Relaxed structures: MnPtPd2

One point defect at a time was put into MnPtPd2: Pt-on-Mn antisite; Pt vacancy. The perfect cell has 32 atoms. Its lattice was held, and the atoms relaxed.

A neutral Pt-on-Mn antisite in MnPtPd2 (P4/mmm), 32-atom cell, spin-polarized, relaxed in PBEsol:
{"group": "I4/mmm", "cell": {"a": 10.871, "c": 7.746}, "sites": [["Mn", "2b", 0, 0, 0.5], ["Mn", "4c", 0, 0.5, 0], ["Mn", "8h", 0.249, 0.249, 0.5], ["Pd", "16k", 0.1248, 0.3752, 0.25], ["Pd", "16m", 0.1257, 0.1257, 0.2511], ["Pt", "2a", 0, 0, 0], ["Pt", "8i", 0, 0.2519, 0], ["Pt", "8j", 0, 0.2504, 0.5]]}

A neutral Pt vacancy in MnPtPd2 (P4/mmm), 32-atom cell, spin-polarized, relaxed in PBEsol:
{"group": "I4/mmm", "cell": {"a": 10.871, "c": 7.746}, "sites": [["Mn", "8i", 0, 0.2483, 0], ["Mn", "8j", 0, 0.2492, 0.5], ["Pd", "16k", 0.1255, 0.3745, 0.25], ["Pd", "16m", 0.1231, 0.1231, 0.2465], ["Pt", "2b", 0, 0, 0.5], ["Pt", "4c", 0, 0.5, 0], ["Pt", "8h", 0.2485, 0.2485, 0]]}
